Magnetic moments of Na2MgV2O7 (P-421m)

The starting structure is that of Na2ZnV2O7 (P-421m), with Zn replaced by Mg.

Method
VASP relaxed the atoms and the lattice in PBE+U, with PBE PAW potentials (O, Na_pv, Mg, V_pv), a 520 eV cutoff, Gaussian smearing of 0.05 eV, U = 3.25 eV on V d and 3×3×4 k-points along the computed cell's own vectors. r2SCAN was run once at that geometry, with no U, from the same starting spins. The spins are collinear and spin–orbit coupling is left out, so no moment has an orbital part. An atom's moment is the part within a sphere round it, so the atoms' moments needn't add up to the cell's.

Computing times, on virtual CPUs of a shared server
Method | k-points | Work | Runs | Total CPU time
PBE+U (VASP) | 3×3×4 | 1 cell of 24 atoms, relaxed | 4 | 79 min
r2SCAN (VASP) | 3×3×4 | 1 cell of 24 atoms, fixed geometry | 1 | 51 min
A total includes any relaxation, mostly from another method's geometry, and further runs for band edges, spin states, other properties or references, whose cells and meshes can differ.

The PBE+U formation energy is against the pure elements, each relaxed by the same method but with no U on V. It includes the fitted corrections of Wang et al. (2021) that the Materials Project uses: −0.687 eV for each O and −1.700 eV for each V. In a test on known compounds, such values lay typically 0.05 eV per atom from measured enthalpies, and over 0.18 in one case of ten. It doesn't show whether the crystal is stable against other compounds.

Structure
The crystal is tetragonal (P-421m). Its 24-atom cell in JSON:
{"lattice_angstrom": [[8.406, 0.0, 0.0], [0.0, 8.406, 0.0], [0.0, 0.0, 5.2241]], "species": ["O", "O", "O", "O", "O", "O", "O", "O", "O", "O", "O", "O", "O", "O", "Na", "Na", "Na", "Na", "Mg", "Mg", "V", "V", "V", "V"], "fractional": [[0.6507, 0.8493, 0.7576], [0.0, 0.5, 0.7995], [0.8291, 0.9051, 0.2053], [0.4051, 0.3291, 0.2053], [0.1507, 0.6507, 0.2424], [0.1709, 0.0949, 0.2053], [0.8493, 0.3493, 0.2424], [0.5, 0.0, 0.2005], [0.5949, 0.6709, 0.2053], [0.6709, 0.4051, 0.7947], [0.9051, 0.1709, 0.7947], [0.3493, 0.1507, 0.7576], [0.3291, 0.5949, 0.7947], [0.0949, 0.8291, 0.7947], [0.1689, 0.3311, 0.4971], [0.3311, 0.8311, 0.5029], [0.6689, 0.1689, 0.5029], [0.8311, 0.6689, 0.4971], [0.0, 0.0, 0.0], [0.5, 0.5, 0.0], [0.1453, 0.6453, 0.9211], [0.6453, 0.8547, 0.0789], [0.3547, 0.1453, 0.0789], [0.8547, 0.3547, 0.9211]]}

Spin moments in μB, in the same order of atoms:
PBE+U: 0.00 0.00 0.00 0.00 0.00 0.00 0.00 0.00 0.00 0.00 0.00 0.00 0.00 0.00 0.00 0.00 0.00 0.00 0.00 0.00 0.00 0.00 0.00 0.00
r2SCAN: 0.00 0.00 0.00 0.00 0.00 0.00 0.00 0.00 0.00 0.00 0.00 0.00 0.00 0.00 0.00 0.00 0.00 0.00 0.00 0.00 0.00 0.00 0.00 0.00

Results
Net spin moment of the 24-atom cell: PBE+U gives 0.00 μB, r2SCAN gives 0.01 μB
Formation energy: PBE+U gives −2.497 eV/atom
Volume: PBE+U gives 15.38 Å³ per atom

In PBE+U the state given has no atom with a moment of 0.1 μB or more, and a gap at the computed k-points. Its spins started with sizes of 3 μB on V. The crystal was first relaxed from a start with parallel spins, and two other patterns of signs were then tried at that geometry. Both ended with much the same moments as the first. An order that wasn't tried may lie lower. The relaxation kept the symmetry of the atoms and their starting spins. Any distortions of under 0.02 Å were then averaged out.